Crystal record: In7P6As (Cm)

The starting structure is that of InP (F-43m), with 1/7 of the P replaced by As in one ordered arrangement.

Method
The DFT code relaxed the cell in PBEsol, with the DFT code's soft PAW datasets, plane waves to 420 eV, Gaussian smearing of 0.02 eV. That geometry also served for the hybrid PBE0. A copy was also relaxed with the machine-learned potential PET-MAD-S 1.6.

Computing times, on virtual CPUs of a shared Intel Xeon (Granite Rapids) server
Method | k-points | One run
PBEsol | 6×6×3 | 2.6 min on 2 CPUs
r2SCAN+D3(BJ)-ATM | 6×6×3 | 1.9 min on 2 CPUs
PBE0 | 3×3×2 | 7.6 min on 2 CPUs
PET-MAD-S 1.6 | n/a | under 1 s on 1 CPU
One run is the wall time to compute the 14-atom cell from scratch, at fixed geometry with those k-points, plus any analysis of its bands, orbitals and charges, which differs between methods.

The formation energy's elemental references include orthorhombic P.

Structure
data_In7P6As
_symmetry_space_group_name_H-M 'Cm'
_symmetry_Int_Tables_number 8
_cell_length_a 18.192
_cell_length_b 4.18
_cell_length_c 10.229
_cell_angle_alpha 90
_cell_angle_beta 111.96
_cell_angle_gamma 90
loop_
_atom_site_label
_atom_site_fract_x
_atom_site_fract_y
_atom_site_fract_z
P1 0.286 0 0.1104
P2 0.5731 0 0.9646
P3 0.1408 0 0.6784
P4 0.4282 0 0.532
P5 0.7131 0 0.3923
P6 0.0013 0 0.2511
As1 0.8575 0 0.8212
In1 0.0038 0 0.0042
In2 0.2822 0 0.8593
In3 0.5698 0 0.713
In4 0.8565 0 0.5645
In5 0.1433 0 0.4308
In6 0.4296 0 0.2839
In7 0.7148 0 0.1443

Properties
Property | PBEsol | PBE0 | PET-MAD-S 1.6
Band gap (eV) | 0.40 | 1.89 | n/a
Formation energy (eV/atom) | −0.205 | n/a | −0.375
Volume per atom (Å³) | 25.77 | n/a | 26.08
Bulk modulus (GPa) | 65 | n/a | 63

In PBEsol the gap is direct; the valence edge is mainly P p and As p; the conduction edge is mainly In s and P s.

Experiment
The measured band gap is 1.303 eV at 4 K (Merritt et al., 2014; on samples of about this composition whose sites are disordered), while PBE0 gives 1.89 eV.

Stability
At 0 K, PBEsol finds no imaginary vibration at the zone centre.